Relaxed structures from a DFT study of Nb on C's site in SiC (F-43m); Nb relaxed off the site

They can include metastable forms, forms that only their symmetry keeps from distorting, and reference structures, such as a clean host or a free molecule. Many lattices were held, and may come from another functional.

A supercell with the defect (31 C, 1 Nb and 32 Si atoms, charge +1), relaxed in r2SCAN:
64
Lattice="0 8.7081 0 -8.7081 0 0 0 0 8.7081" pbc="T T T"
Si -4.313 0.011 0.011
Si -4.308 4.4 0.001
Si -6.54 6.492 0.011
Si -2.221 6.487 0.001
Nb -7.058 0.529 0.529
C -3.256 1.096 1.095
C -1.074 3.252 1.074
C -5.362 3.356 1.125
C -7.625 5.435 1.095
C -3.262 5.441 1.109
C -1.177 7.541 1.125
C -5.428 7.606 1.107
Si -8.62 2.09 2.09
Si -4.33 2.186 2.186
Si -2.155 4.334 2.176
Si -6.528 4.364 2.203
Si -4.342 6.52 2.204
Si -0.008 6.509 2.186
Si -2.185 8.706 2.203
Si -6.332 8.511 2.568
C -1.074 1.075 3.252
C -7.604 3.252 3.252
C -3.25 3.266 3.266
C -5.438 5.443 3.284
C -1.087 5.429 3.266
C -3.265 7.617 3.284
C -5.362 1.125 3.355
C -7.655 7.541 3.356
Si -2.155 2.176 4.334
Si -8.705 4.334 4.334
Si -4.308 0.001 4.4
Si -6.528 2.203 4.364
Si -4.338 4.352 4.352
Si -6.531 6.487 4.4
Si -2.173 6.517 4.352
Si -0.024 8.706 4.364
C -7.625 1.096 5.435
C -3.262 1.109 5.441
C -5.438 3.284 5.443
C -1.087 3.266 5.428
C -7.638 5.441 5.441
C -3.265 5.443 5.443
C -1.106 7.617 5.443
C -5.44 7.619 5.453
Si -6.54 0.011 6.492
Si -2.221 0.001 6.487
Si -4.342 2.204 6.52
Si -0.008 2.186 6.509
Si -6.531 4.4 6.487
Si -2.173 4.352 6.517
Si -4.352 6.53 6.53
Si -0.026 6.52 6.52
C -1.177 1.125 7.54
C -7.655 3.356 7.54
C -5.428 1.107 7.606
C -3.265 3.284 7.617
C -1.106 5.443 7.617
C -5.44 5.453 7.618
C -7.636 7.606 7.606
C -3.275 7.619 7.618
Si -6.332 2.568 8.511
Si -0.389 8.511 8.511
Si -2.185 2.203 8.706
Si -0.024 4.364 8.706

A supercell with the defect (107 C, 1 Nb and 108 Si atoms, charge +1), relaxed in r2SCAN:
216
Lattice="0 13.0622 0 -13.0622 0 0 0 0 13.0622" pbc="T T T"
Si -8.663 0.012 0.012
Si -6.519 2.189 -0.001
Si -6.517 6.549 -0.001
Si -8.705 8.708 0.006
Si -4.372 8.694 -0.001
Si -0.012 8.696 -0.001
Si -10.897 10.841 0.012
Si -6.531 10.883 0.006
Nb -11.419 0.534 0.534
C -7.609 1.099 1.099
C -3.265 1.084 1.084
C -5.438 3.27 1.09
C -1.073 3.25 1.064
C -9.702 3.367 1.12
C -11.97 5.442 1.084
C -3.261 5.438 1.088
C -7.586 5.478 1.096
C -9.796 7.621 1.091
C -5.441 7.618 1.093
C -1.093 7.615 1.09
C -11.984 9.786 1.099
C -7.62 9.796 1.098
C -3.301 9.763 1.096
C -1.191 11.878 1.12
C -9.785 11.962 1.109
C -5.444 11.972 1.091
Si -12.976 2.091 2.091
Si -6.519 -0.001 2.189
Si -8.678 2.191 2.191
Si -4.35 2.178 2.178
Si -2.16 4.337 2.166
Si -10.878 4.376 2.196
Si -6.517 4.364 2.183
Si -8.699 6.541 2.184
Si -4.349 6.526 2.178
Si -0.001 6.527 2.178
Si -10.884 8.696 2.189
Si -6.526 8.703 2.185
Si -2.187 8.694 2.183
Si -8.694 10.871 2.207
Si -4.363 10.876 2.184
Si -0.014 10.856 2.191
Si -2.199 13.055 2.196
Si -10.686 12.864 2.578
C -5.438 1.09 3.27
C -1.073 1.064 3.25
C -11.949 3.25 3.25
C -7.606 3.276 3.276
C -3.254 3.258 3.258
C -5.433 5.442 3.27
C -1.081 5.431 3.258
C -9.787 5.456 3.276
C -11.975 7.615 3.27
C -7.613 7.62 3.274
C -3.265 7.609 3.27
C -9.794 9.782 3.281
C -5.443 9.79 3.274
C -1.099 9.783 3.276
C -7.605 11.971 3.281
C -3.279 11.964 3.276
C -9.702 1.12 3.368
C -12.005 11.878 3.368
Si -2.16 2.166 4.337
Si -13.051 4.337 4.337
Si -10.878 2.196 4.376
Si -6.517 2.183 4.364
Si -8.701 4.362 4.362
Si -4.342 4.351 4.35
Si -10.882 6.533 4.363
Si -6.523 6.529 4.358
Si -2.173 6.519 4.35
Si -8.698 8.698 4.367
Si -4.352 8.7 4.358
Si -0.006 8.694 4.364
Si -10.88 10.819 4.42
Si -6.521 10.876 4.367
Si -2.185 10.878 4.362
Si -8.642 13.057 4.42
Si -4.356 13.06 4.363
Si -0.019 13.055 4.376
C -11.97 1.084 5.442
C -3.261 1.087 5.438
C -5.433 3.27 5.442
C -1.081 3.258 5.431
C -11.973 5.438 5.438
C -7.613 5.446 5.446
C -3.261 5.438 5.439
C -5.44 7.617 5.446
C -1.093 7.609 5.442
C -3.269 9.79 5.446
C -7.586 1.096 5.478
C -9.787 3.276 5.456
C -9.794 7.619 5.452
C -11.981 9.763 5.478
C -7.617 9.794 5.452
C -9.788 11.964 5.457
C -5.442 11.971 5.452
C -1.099 11.964 5.456
Si -6.517 -0.001 6.549
Si -8.699 2.185 6.54
Si -4.349 2.178 6.526
Si -0.001 2.178 6.527
Si -10.882 4.363 6.533
Si -6.523 4.358 6.529
Si -2.173 4.351 6.519
Si -8.702 6.534 6.533
Si -4.35 6.528 6.528
Si -0.001 6.526 6.526
Si -10.884 8.694 6.549
Si -6.527 8.705 6.535
Si -2.181 8.7 6.529
Si -8.7 10.878 6.547
Si -4.356 10.879 6.533
Si -0.007 10.876 6.54
Si -10.884 13.061 6.536
Si -2.186 13.06 6.533
C -9.796 1.091 7.621
C -5.441 1.093 7.618
C -1.093 1.09 7.615
C -11.975 3.27 7.615
C -7.613 3.274 7.62
C -3.265 3.27 7.61
C -5.44 5.446 7.617
C -1.093 5.442 7.61
C -9.794 5.452 7.619
C -11.979 7.618 7.618
C -7.619 7.623 7.623
C -3.269 7.617 7.617
C -9.798 9.796 7.628
C -5.446 9.796 7.623
C -1.097 9.79 7.62
C -11.977 11.972 7.621
C -7.619 11.975 7.628
C -3.275 11.971 7.619
Si -8.705 0.007 8.708
Si -4.372 -0.001 8.694
Si -0.012 -0.001 8.696
Si -10.884 2.189 8.696
Si -6.526 2.186 8.703
Si -2.187 2.183 8.694
Si -8.698 4.368 8.698
Si -4.352 4.358 8.7
Si -0.006 4.364 8.694
Si -10.884 6.549 8.694
Si -6.527 6.536 8.705
Si -2.181 6.529 8.7
Si -8.706 8.711 8.711
Si -4.358 8.705 8.705
Si -0.008 8.703 8.703
Si -10.892 10.883 8.708
Si -6.534 10.883 8.711
Si -2.19 10.876 8.698
C -11.984 1.099 9.786
C -7.62 1.098 9.797
C -3.301 1.096 9.763
C -9.794 3.281 9.782
C -5.443 3.274 9.79
C -1.099 3.276 9.783
C -3.269 5.446 9.79
C -11.981 5.478 9.763
C -7.617 5.452 9.794
C -9.798 7.628 9.796
C -5.446 7.623 9.796
C -1.097 7.62 9.79
C -11.983 9.796 9.797
C -7.625 9.801 9.802
C -3.275 9.794 9.794
C -9.799 11.976 9.8
C -5.451 11.975 9.796
C -1.104 11.971 9.782
Si -10.897 0.012 10.84
Si -10.88 4.42 10.819
Si -2.243 13.057 10.819
Si -6.531 0.007 10.882
Si -8.694 2.207 10.871
Si -4.363 2.185 10.876
Si -0.014 2.191 10.855
Si -6.521 4.368 10.875
Si -2.185 4.362 10.878
Si -8.7 6.547 10.878
Si -4.356 6.534 10.879
Si -0.007 6.541 10.876
Si -10.892 8.708 10.882
Si -6.534 8.711 10.883
Si -2.19 8.698 10.875
Si -8.711 10.888 10.888
Si -4.37 10.878 10.878
Si -0.03 10.871 10.871
C -1.191 1.12 11.879
C -12.005 3.367 11.879
C -9.785 1.108 11.962
C -5.444 1.091 11.973
C -7.605 3.281 11.971
C -3.279 3.276 11.965
C -9.788 5.457 11.965
C -5.442 5.452 11.971
C -1.099 5.456 11.965
C -11.977 7.621 11.973
C -7.619 7.628 11.975
C -3.275 7.619 11.971
C -9.799 9.8 11.976
C -5.451 9.796 11.975
C -1.104 9.782 11.971
C -11.994 11.962 11.962
C -7.623 11.976 11.976
C -3.28 11.964 11.965
Si -10.686 2.578 12.864
Si -0.401 12.864 12.864
Si -2.199 2.196 13.055
Si -8.642 4.42 13.057
Si -4.356 4.363 13.059
Si -0.019 4.376 13.055
Si -10.884 6.536 13.061
Si -2.186 6.533 13.059
Si -2.243 10.819 13.057
Si -4.359 13.061 13.061

A supercell with the defect (31 C, 1 Nb and 32 Si atoms, charge +1), relaxed in HSE06 with r2SCAN's correction to the forces for the k-mesh:
64
Lattice="0 8.6873 0 -8.6873 0 0 0 0 8.6873" pbc="T T T"
Si -4.306 0.013 0.009
Si -4.299 4.391 -0.001
Si -6.527 6.478 0.009
Si -2.218 6.472 -0.001
Nb -7.039 0.521 0.521
C -3.252 1.092 1.092
C -1.072 3.242 1.072
C -5.352 3.347 1.122
C -7.61 5.421 1.092
C -3.258 5.427 1.107
C -1.177 7.522 1.122
C -5.421 7.59 1.106
Si -8.597 2.082 2.078
Si -2.182 0 2.195
Si -4.322 2.182 2.178
Si -2.151 4.324 2.168
Si -6.514 4.354 2.195
Si -4.334 6.507 2.197
Si -0.009 6.494 2.178
Si -6.318 8.491 2.56
C -1.073 1.073 3.242
C -7.591 3.242 3.241
C -5.353 1.123 3.346
C -3.246 3.257 3.257
C -5.43 5.431 3.276
C -1.088 5.415 3.257
C -7.641 7.522 3.346
C -3.261 7.599 3.276
Si -2.151 2.171 4.32
Si -8.686 4.324 4.32
Si -4.33 4.343 4.339
Si -2.17 6.503 4.339
Si -4.299 0.004 4.387
Si -0.026 0 4.351
Si -6.514 2.198 4.351
Si -6.518 6.472 4.387
C -7.611 1.092 5.421
C -3.258 1.107 5.427
C -5.43 3.276 5.43
C -1.088 3.257 5.415
C -7.625 5.427 5.427
C -3.261 5.43 5.43
C -5.431 7.601 5.439
C -1.107 7.599 5.43
Si -6.527 0.013 6.475
Si -2.219 0.004 6.468
Si -4.334 2.2 6.503
Si -0.009 2.182 6.491
Si -2.17 4.343 6.499
Si -6.518 4.391 6.468
Si -4.343 6.516 6.512
Si -0.028 6.507 6.503
C -1.178 1.123 7.522
C -7.641 3.347 7.521
C -5.422 1.106 7.591
C -3.261 3.276 7.599
C -5.431 5.439 7.6
C -1.107 5.431 7.599
C -7.624 7.59 7.59
C -3.27 7.601 7.6
Si -6.318 2.564 8.487
Si -0.391 8.491 8.487
Si -2.182 2.198 8.683
Si -0.026 4.354 8.683

A supercell with the defect (31 C, 1 Nb and 32 Si atoms, charge +1), relaxed in PBEsol with r2SCAN's correction to the forces for the k-mesh:
64
Lattice="0 8.7165 0 -8.7165 0 0 0 0 8.7165" pbc="T T T"
Si -4.319 0.014 0.01
Si -6.55 6.499 0.01
Si -2.225 6.495 -0.001
Nb -7.042 0.5 0.501
C -3.261 1.097 1.097
C -1.072 3.248 1.079
C -5.371 3.357 1.132
C -7.637 5.438 1.097
C -3.269 5.446 1.113
C -1.181 7.548 1.132
C -5.443 7.619 1.109
Si -8.61 2.073 2.07
Si -2.188 0.002 2.205
Si -4.336 2.19 2.186
Si -2.156 4.336 2.176
Si -6.538 4.368 2.204
Si -4.351 6.531 2.206
Si -0.01 6.516 2.186
Si -6.336 8.517 2.577
C -1.073 1.079 3.249
C -7.619 3.248 3.248
C -3.257 3.269 3.269
C -5.449 5.448 3.287
C -1.092 5.433 3.268
C -3.272 7.625 3.288
C -5.37 1.133 3.357
C -7.673 7.548 3.357
Si -2.157 2.18 4.333
Si 0 4.336 4.332
Si -4.315 0.003 4.402
Si -0.029 0.002 4.364
Si -6.538 2.209 4.364
Si -4.344 4.357 4.353
Si -6.54 6.495 4.401
Si -2.177 6.524 4.353
C -7.637 1.097 5.437
C -3.271 1.113 5.447
C -5.449 3.288 5.449
C -1.092 3.269 5.433
C -7.653 5.446 5.445
C -3.272 5.449 5.449
C -1.111 7.625 5.448
C -5.45 7.627 5.458
Si -6.551 0.014 6.495
Si -2.226 0.003 6.491
Si -4.352 2.211 6.529
Si -0.01 2.19 6.512
Si -6.539 4.406 6.491
Si -2.177 4.357 6.521
Si -4.358 6.538 6.534
Si -0.03 6.531 6.527
C -1.181 1.133 7.546
C -7.672 3.357 7.547
C -5.444 1.108 7.62
C -3.273 3.288 7.625
C -1.111 5.448 7.625
C -5.45 5.459 7.627
C -7.649 7.619 7.619
C -3.282 7.627 7.627
Si -6.335 2.58 8.511
Si -0.401 8.517 8.512
Si -2.188 2.209 8.714
Si -4.315 4.406 8.716
Si -0.028 4.368 8.714
